Relaxed structures: GeSi13

One point defect at a time was put into GeSi13: Si vacancy (site 3 of 7); Ge-on-Si antisite (site 4 of 7); Ge-on-Si antisite (site 7 of 7). The perfect cell has 42 atoms. Its lattice was held, and the atoms relaxed.

GeSi13 (P1), relaxed in r2SCAN:
42
Lattice="4.8807 -2.7303 8.5402 -1.2197 5.4607 8.5399 -6.1004 -8.191 -0.0003" pbc="T T T"
Si -3.658 -5.853 1.223
Si -5.485 -7.196 1.856
Si -1.223 -3.12 2.453
Si -3.05 -4.486 3.049
Si 1.225 -0.388 3.663
Si -0.61 -1.743 4.27
Si -2.445 -5.849 4.877
Si -2.445 -0.389 4.877
Si -4.27 -7.217 5.491
Si -4.27 -1.756 5.491
Si 0.003 -3.12 6.086
Si 0.003 2.341 6.086
Si -1.835 -4.466 6.684
Si -1.835 0.995 6.684
Si -3.663 -3.123 7.316
Si 2.438 -0.392 7.317
Si 0.633 -7.24 7.918
Si -5.468 -4.51 7.918
Si 0.633 -1.779 7.918
Ge -1.22 -5.852 8.54
Ge -1.22 -0.391 8.54
Ge -1.22 5.069 8.54
Si -3.071 -7.24 9.162
Si 3.029 -4.51 9.162
Si -3.071 -1.779 9.162
Si 1.223 -3.122 9.763
Si 1.223 2.338 9.763
Si -0.604 -4.466 10.396
Si -0.604 0.995 10.396
Si -2.443 -3.12 10.993
Si 3.658 -0.39 10.994
Si -4.27 -4.486 11.589
Si 1.831 -1.756 11.589
Si 0.005 -5.849 12.203
Si 0.005 -0.389 12.203
Si -1.829 -7.204 12.81
Si -1.829 -1.743 12.81
Si 2.435 2.342 13.417
Si 0.611 0.974 14.031
Si -1.217 -3.12 14.626
Si -3.055 -4.466 15.224
Si 1.218 -0.392 15.856

GeSi13 (P1), relaxed in PBEsol:
42
Lattice="4.8726 -2.7242 8.5261 -1.2194 5.4483 8.5268 -6.092 -8.1725 0.0007" pbc="T T T"
Si -3.653 -5.84 1.222
Si -5.477 -7.179 1.855
Si -1.222 -3.113 2.452
Si -3.046 -4.476 3.045
Si 1.224 -0.388 3.657
Si -0.609 -1.737 4.264
Si -2.444 -5.836 4.87
Si -2.444 -0.388 4.87
Si -4.265 -7.201 5.483
Si -4.265 -1.752 5.483
Si 0.002 -3.113 6.075
Si 0.002 2.336 6.075
Si -1.834 -4.454 6.672
Si -1.834 0.994 6.672
Si -3.659 -3.116 7.306
Si 2.433 -0.392 7.305
Si 0.631 -7.225 7.905
Si -5.461 -4.501 7.906
Si 0.631 -1.777 7.905
Ge -1.22 -5.839 8.527
Ge -1.22 -0.391 8.527
Ge -1.22 5.058 8.527
Si -3.069 -7.226 9.149
Si 3.023 -4.501 9.148
Si -3.069 -1.777 9.149
Si 1.22 -3.116 9.748
Si 1.22 2.333 9.748
Si -0.604 -4.455 10.382
Si -0.604 0.994 10.382
Si -2.441 -3.113 10.979
Si 3.651 -0.389 10.978
Si -4.266 -4.476 11.572
Si 1.826 -1.752 11.571
Si 0.004 -5.836 12.184
Si 0.004 -0.388 12.184
Si -1.829 -7.185 12.79
Si -1.829 -1.737 12.79
Si 2.429 2.336 13.396
Si 0.608 0.972 14.009
Si -1.218 -3.113 14.601
Si -3.053 -4.454 15.199
Si 1.213 -0.392 15.832

GeSi13 (P1), relaxed in r2SCAN+SOC:
42
Lattice="4.8863 -2.7279 8.5403 -1.2167 5.4558 8.5375 -6.103 -8.1837 -0.0028" pbc="T T T"
Si -3.659 -5.848 1.221
Si -5.486 -7.19 1.853
Si -1.222 -3.117 2.452
Si -3.05 -4.482 3.047
Si 1.227 -0.388 3.663
Si -0.608 -1.741 4.269
Si -2.444 -5.844 4.875
Si -2.444 -0.388 4.875
Si -4.269 -7.21 5.488
Si -4.269 -1.754 5.488
Si 0.005 -3.117 6.085
Si 0.005 2.339 6.085
Si -1.833 -4.462 6.682
Si -1.833 0.994 6.682
Si -3.661 -3.12 7.313
Si 2.442 -0.392 7.316
Si 0.636 -7.234 7.917
Si -5.467 -4.506 7.914
Si 0.636 -1.778 7.917
Ge -1.217 -5.847 8.537
Ge -1.217 -0.391 8.537
Ge -1.217 5.065 8.537
Si -3.069 -7.234 9.158
Si 3.034 -4.506 9.161
Si -3.069 -1.778 9.158
Si 1.227 -3.12 9.762
Si 1.227 2.336 9.761
Si -0.6 -4.462 10.393
Si -0.6 0.994 10.393
Si -2.439 -3.117 10.99
Si 3.664 -0.389 10.993
Si -4.267 -4.482 11.585
Si 1.836 -1.754 11.588
Si 0.01 -5.844 12.2
Si 0.01 -0.388 12.2
Si -1.825 -7.197 12.806
Si -1.825 -1.741 12.806
Si 2.442 2.34 13.415
Si 0.617 0.973 14.028
Si -1.212 -3.117 14.622
Si -3.05 -4.462 15.219
Si 1.225 -0.392 15.853

A neutral Si vacancy (site 3 of 7) in GeSi13 (P1), 42-atom cell, relaxed in r2SCAN:
41
Lattice="4.8807 -2.7303 8.5402 -1.2197 5.4607 8.5399 -6.1004 -8.191 -0.0003" pbc="T T T"
Si -3.67 -5.845 1.207
Si -5.509 -7.256 1.7
Si -1.213 -3.124 2.439
Si -3.081 -4.439 3.027
Si 1.202 -0.411 3.607
Si -0.652 -1.748 4.278
Si -2.456 -5.774 4.853
Si -2.543 -0.414 4.912
Si -4.22 -7.228 5.435
Si -4.487 -1.717 5.571
Si 0.039 -3.104 6.091
Si 0.046 2.289 6.104
Si -1.844 -4.412 6.691
Si -1.829 0.968 6.686
Si -3.316 -8.56 7.189
Si -3.705 -3.101 7.33
Si 0.559 -7.236 7.924
Si -5.475 -4.536 7.946
Si 0.853 -1.747 7.85
Ge -1.319 5.055 8.235
Ge -1.113 -0.415 8.515
Ge -1.226 -5.779 8.576
Si -3.038 -7.233 9.14
Si 3.031 -4.537 9.131
Si -3.043 -1.764 9.161
Si 1.256 -3.114 9.742
Si 1.245 2.318 9.83
Si -0.612 -4.4 10.419
Si -0.59 0.971 10.409
Si -2.47 -3.091 11.03
Si 3.684 -0.416 10.973
Si 1.846 -1.77 11.593
Si -4.227 -4.527 11.729
Si -0.027 -5.81 12.222
Si 0.023 -0.409 12.221
Si -1.804 -7.243 12.823
Si -1.868 -1.713 12.851
Si 2.527 2.285 13.628
Si 0.63 0.953 14.052
Si -1.581 -3.095 14.743
Si 1.192 -0.446 15.86

A neutral Si vacancy (site 3 of 7) in GeSi13 (P1), 42-atom cell, relaxed in PBEsol:
41
Lattice="4.8726 -2.7242 8.5261 -1.2194 5.4483 8.5268 -6.092 -8.1725 0.0007" pbc="T T T"
Si -3.667 -5.83 1.198
Si -5.507 -7.244 1.677
Si -1.206 -3.112 2.43
Si -3.079 -4.42 3.014
Si 1.197 -0.413 3.59
Si -0.658 -1.742 4.275
Si -2.452 -5.755 4.841
Si -2.558 -0.42 4.911
Si -4.202 -7.226 5.426
Si -4.515 -1.704 5.576
Si 0.044 -3.095 6.082
Si 0.057 2.279 6.101
Si -1.846 -4.395 6.68
Si -1.826 0.966 6.673
Si -3.233 -8.583 7.148
Si -3.711 -3.091 7.32
Si 0.885 -1.736 7.825
Si 0.539 -7.237 7.892
Si -5.485 -4.517 7.948
Ge -1.094 -0.419 8.496
Ge -1.23 -5.765 8.565
Si -3.041 -7.23 9.11
Si 3.029 -4.525 9.105
Si -3.035 -1.757 9.145
Si 1.255 -3.106 9.721
Si 1.245 2.311 9.827
Si -0.616 -4.381 10.406
Si -0.589 0.962 10.4
Si -2.474 -3.075 11.022
Si 3.679 -0.411 10.957
Si 1.847 -1.77 11.575
Si -4.214 -4.526 11.737
Si -0.029 -5.79 12.208
Si 0.03 -0.412 12.214
Si -1.804 -7.22 12.813
Si -1.863 -1.714 12.853
Si 2.557 2.323 13.684
Si 0.646 0.964 14.031
Si -1.673 -3.138 14.741
Si 1.179 -0.455 15.83
Ge 3.519 2.363 16.67

A neutral Si vacancy (site 3 of 7) in GeSi13 (P1), 42-atom cell, relaxed in r2SCAN+SOC:
41
Lattice="4.8863 -2.7279 8.5403 -1.2167 5.4558 8.5375 -6.103 -8.1837 -0.0028" pbc="T T T"
Si -3.67 -5.839 1.205
Si -5.51 -7.249 1.698
Si -1.212 -3.12 2.437
Si -3.081 -4.434 3.025
Si 1.204 -0.41 3.607
Si -0.65 -1.746 4.277
Si -2.454 -5.769 4.851
Si -2.542 -0.414 4.909
Si -4.22 -7.222 5.432
Si -4.486 -1.715 5.568
Si 0.041 -3.101 6.089
Si 0.048 2.287 6.103
Si -1.842 -4.408 6.69
Si -1.827 0.967 6.684
Si -3.315 -8.555 7.185
Si -3.703 -3.098 7.327
Si 0.856 -1.745 7.848
Si 0.563 -7.23 7.923
Si -5.474 -4.531 7.942
Ge -1.315 5.052 8.233
Ge -1.11 -0.414 8.512
Ge -1.223 -5.775 8.574
Si -3.036 -7.228 9.136
Si 3.037 -4.531 9.129
Si -3.041 -1.762 9.158
Si 1.26 -3.111 9.74
Si 1.25 2.316 9.829
Si -0.608 -4.396 10.416
Si -0.586 0.97 10.407
Si -2.467 -3.088 11.027
Si 3.69 -0.415 10.972
Si 1.852 -1.768 11.591
Si -4.225 -4.523 11.724
Si -0.022 -5.804 12.22
Si 0.028 -0.409 12.218
Si -1.799 -7.236 12.819
Si -1.863 -1.713 12.849
Si 2.532 2.283 13.626
Si 0.635 0.952 14.049
Si -1.575 -3.094 14.741
Si 1.199 -0.446 15.857

A neutral Ge-on-Si antisite (site 4 of 7) in GeSi13 (P1), 42-atom cell, relaxed in r2SCAN:
42
Lattice="4.8807 -2.7303 8.5402 -1.2197 5.4607 8.5399 -6.1004 -8.191 -0.0003" pbc="T T T"
Si -3.655 -5.854 1.229
Si -5.485 -7.195 1.857
Si -1.223 -3.122 2.456
Si -3.05 -4.487 3.051
Si 1.228 -0.388 3.662
Si -0.604 -1.743 4.269
Si -2.45 -5.845 4.879
Si -2.438 -0.389 4.873
Si -4.27 -7.218 5.491
Si -4.244 -1.775 5.48
Si 0.003 -3.12 6.087
Si 0.002 2.34 6.086
Si -1.83 -4.47 6.687
Si -1.835 0.994 6.684
Si -3.657 -3.128 7.313
Si 2.43 -0.393 7.32
Si 0.642 -7.222 7.944
Si -5.467 -4.508 7.915
Si 0.627 -1.779 7.921
Ge -1.219 -5.849 8.547
Ge -1.223 -0.391 8.54
Ge -1.22 5.066 8.545
Si -3.07 -7.24 9.162
Si 3.031 -4.51 9.167
Si -3.074 -1.78 9.155
Si 1.223 -3.122 9.764
Si 1.224 2.341 9.76
Si -0.606 -4.46 10.4
Si -0.602 0.999 10.392
Si -2.447 -3.117 10.987
Si 3.657 -0.389 10.995
Si -4.269 -4.486 11.588
Si 1.83 -1.756 11.589
Si 0.006 -5.852 12.197
Si 0.004 -0.385 12.196
Si -1.83 -7.204 12.811
Si -1.84 -1.724 12.784
Si 2.429 2.336 13.415
Si 0.607 0.97 14.03
Ge -1.217 -3.12 14.625
Si -3.081 -4.486 15.232
Si 1.223 -0.387 15.86

A neutral Ge-on-Si antisite (site 4 of 7) in GeSi13 (P1), 42-atom cell, relaxed in PBEsol:
42
Lattice="4.8726 -2.7242 8.5261 -1.2194 5.4483 8.5268 -6.092 -8.1725 0.0007" pbc="T T T"
Si -3.649 -5.842 1.229
Si -5.477 -7.177 1.857
Si -1.222 -3.115 2.455
Si -3.046 -4.477 3.047
Si 1.227 -0.388 3.655
Si -0.603 -1.737 4.262
Si -2.449 -5.831 4.872
Si -2.435 -0.388 4.866
Si -4.265 -7.202 5.484
Si -4.237 -1.772 5.471
Si 0.002 -3.112 6.075
Si 0.001 2.334 6.074
Si -1.828 -4.459 6.676
Si -1.834 0.993 6.672
Si -3.654 -3.122 7.302
Si 2.424 -0.392 7.309
Si 0.642 -7.207 7.933
Si -5.46 -4.5 7.902
Si 0.626 -1.777 7.908
Ge -1.218 -5.835 8.535
Ge -1.224 -0.391 8.528
Ge -1.22 5.055 8.533
Si -3.068 -7.225 9.15
Si -3.073 -1.779 9.142
Si 3.025 -4.501 9.154
Si 1.221 -3.115 9.748
Si 1.222 2.336 9.744
Si -0.606 -4.448 10.385
Si -0.602 0.999 10.377
Si -2.446 -3.11 10.971
Si 3.65 -0.388 10.979
Si -4.264 -4.477 11.571
Si 1.825 -1.752 11.571
Si 0.004 -5.839 12.177
Si 0.003 -0.384 12.176
Si -1.829 -7.185 12.792
Si -1.841 -1.716 12.763
Si 2.422 2.329 13.393
Si 0.603 0.967 14.008
Ge -1.218 -3.113 14.6
Si -3.081 -4.475 15.208
Si 1.219 -0.386 15.835

A neutral Ge-on-Si antisite (site 4 of 7) in GeSi13 (P1), 42-atom cell, relaxed in r2SCAN+SOC:
42
Lattice="4.8863 -2.7279 8.5403 -1.2167 5.4558 8.5375 -6.103 -8.1837 -0.0028" pbc="T T T"
Si -3.656 -5.849 1.227
Si -5.486 -7.188 1.854
Si -1.222 -3.119 2.455
Si -3.05 -4.483 3.049
Si 1.23 -0.388 3.661
Si -0.602 -1.742 4.268
Si -2.449 -5.839 4.877
Si -2.437 -0.389 4.871
Si -4.269 -7.211 5.488
Si -4.243 -1.773 5.477
Si 0.006 -3.117 6.085
Si 0.005 2.338 6.085
Si -1.828 -4.466 6.685
Si -1.833 0.993 6.682
Si -3.656 -3.126 7.31
Si 2.434 -0.392 7.319
Si 0.646 -7.216 7.943
Si -5.466 -4.504 7.911
Si 0.631 -1.778 7.919
Ge -1.216 -5.843 8.545
Ge -1.22 -0.391 8.538
Ge -1.217 5.062 8.543
Si -3.068 -7.234 9.159
Si 3.036 -4.506 9.167
Si -3.072 -1.779 9.152
Si 1.228 -3.119 9.762
Si 1.229 2.339 9.758
Si -0.602 -4.456 10.397
Si -0.598 0.998 10.389
Si -2.443 -3.114 10.983
Si 3.663 -0.389 10.994
Si -4.266 -4.482 11.584
Si 1.835 -1.754 11.587
Si 0.011 -5.847 12.194
Si 0.01 -0.385 12.193
Si -1.825 -7.197 12.807
Si -1.836 -1.722 12.78
Si 2.436 2.333 13.413
Si 0.613 0.969 14.027
Ge -1.212 -3.117 14.621
Si -3.076 -4.482 15.228
Si 1.23 -0.387 15.857

A neutral Ge-on-Si antisite (site 7 of 7) in GeSi13 (P1), 42-atom cell, relaxed in r2SCAN:
42
Lattice="4.8807 -2.7303 8.5402 -1.2197 5.4607 8.5399 -6.1004 -8.191 -0.0003" pbc="T T T"
Si -3.655 -5.852 1.23
Si -5.482 -7.197 1.856
Si -1.224 -3.121 2.456
Si -3.055 -4.48 3.052
Si 1.225 -0.388 3.663
Si -0.609 -1.742 4.27
Si -2.471 -5.83 4.887
Si -2.445 -0.387 4.876
Si -4.277 -7.216 5.494
Si -4.265 -1.76 5.488
Si 0.003 -3.12 6.085
Si -0.003 2.341 6.088
Si -1.835 -4.463 6.69
Si -1.838 0.994 6.686
Si -3.663 -3.122 7.314
Si 2.439 -0.392 7.317
Si 0.637 -7.243 7.925
Si -5.468 -4.508 7.916
Si 0.634 -1.78 7.917
Ge -1.218 -5.858 8.536
Ge -1.22 -0.394 8.539
Ge -1.222 5.065 8.544
Si -3.071 -7.24 9.161
Si 3.027 -4.512 9.165
Si -3.074 -1.778 9.156
Si 1.222 -3.122 9.763
Si 1.221 2.338 9.758
Si -0.605 -4.47 10.388
Si -0.603 0.998 10.39
Si -2.452 -3.138 10.967
Si 3.663 -0.389 10.991
Si -4.275 -4.491 11.586
Si 1.838 -1.755 11.586
Si 0 -5.845 12.199
Si 0.032 -0.369 12.194
Si -1.83 -7.204 12.809
Ge -1.829 -1.742 12.81
Si 2.439 2.346 13.418
Si 0.617 0.98 14.033
Si -1.206 -3.139 14.652
Si -3.054 -4.47 15.23
Si 1.217 -0.392 15.857

A neutral Ge-on-Si antisite (site 7 of 7) in GeSi13 (P1), 42-atom cell, relaxed in PBEsol:
42
Lattice="4.8726 -2.7242 8.5261 -1.2194 5.4483 8.5268 -6.092 -8.1725 0.0007" pbc="T T T"
Si -3.649 -5.839 1.229
Si -5.473 -7.179 1.855
Si -1.222 -3.115 2.455
Si -3.052 -4.47 3.048
Si 1.224 -0.387 3.657
Si -0.609 -1.735 4.264
Si -2.472 -5.816 4.881
Si -2.444 -0.386 4.869
Si -4.273 -7.201 5.487
Si -4.26 -1.757 5.48
Si 0.002 -3.113 6.073
Si -0.005 2.336 6.076
Si -1.834 -4.451 6.679
Si -1.837 0.993 6.674
Si -3.659 -3.115 7.303
Si 2.434 -0.392 7.305
Si 0.637 -7.229 7.912
Si -5.461 -4.499 7.903
Si 0.633 -1.778 7.903
Ge -1.218 -5.846 8.522
Ge -1.219 -0.393 8.526
Ge -1.222 5.053 8.532
Si -3.07 -7.226 9.149
Si -3.073 -1.775 9.142
Si 3.021 -4.505 9.153
Si 1.219 -3.116 9.747
Si 1.218 2.333 9.742
Si -0.606 -4.458 10.373
Si -0.604 0.997 10.375
Si -2.452 -3.132 10.951
Si 3.657 -0.389 10.975
Si -4.271 -4.482 11.569
Si 1.835 -1.752 11.567
Si -0.002 -5.832 12.18
Si 0.033 -0.367 12.175
Si -1.83 -7.186 12.79
Ge -1.829 -1.736 12.791
Si 2.433 2.341 13.397
Si 0.615 0.979 14.012
Si -1.206 -3.133 14.628
Si -3.052 -4.458 15.207
Si 1.212 -0.391 15.833

A neutral Ge-on-Si antisite (site 7 of 7) in GeSi13 (P1), 42-atom cell, relaxed in r2SCAN+SOC:
42
Lattice="4.8863 -2.7279 8.5403 -1.2167 5.4558 8.5375 -6.103 -8.1837 -0.0028" pbc="T T T"
Si -3.656 -5.847 1.228
Si -5.483 -7.19 1.853
Si -1.223 -3.118 2.455
Si -3.055 -4.476 3.05
Si 1.227 -0.387 3.663
Si -0.608 -1.74 4.269
Si -2.471 -5.825 4.885
Si -2.444 -0.387 4.874
Si -4.277 -7.21 5.491
Si -4.265 -1.759 5.485
Si 0.005 -3.117 6.084
Si -0.001 2.339 6.086
Si -1.833 -4.459 6.687
Si -1.836 0.993 6.683
Si -3.661 -3.119 7.311
Si 2.443 -0.392 7.316
Si 0.641 -7.236 7.924
Si -5.467 -4.504 7.911
Si 0.637 -1.778 7.916
Ge -1.215 -5.853 8.533
Ge -1.217 -0.393 8.537
Ge -1.219 5.061 8.542
Si -3.069 -7.234 9.158
Si 3.033 -4.508 9.165
Si -3.072 -1.776 9.152
Si 1.226 -3.12 9.761
Si 1.226 2.336 9.756
Si -0.601 -4.466 10.385
Si -0.599 0.997 10.388
Si -2.449 -3.135 10.964
Si 3.669 -0.389 10.99
Si -4.272 -4.487 11.582
Si 1.844 -1.754 11.584
Si 0.005 -5.84 12.196
Si 0.037 -0.369 12.191
Si -1.825 -7.197 12.806
Ge -1.825 -1.74 12.807
Si 2.446 2.344 13.416
Si 0.623 0.98 14.03
Si -1.201 -3.136 14.648
Si -3.049 -4.465 15.226
Si 1.224 -0.392 15.854
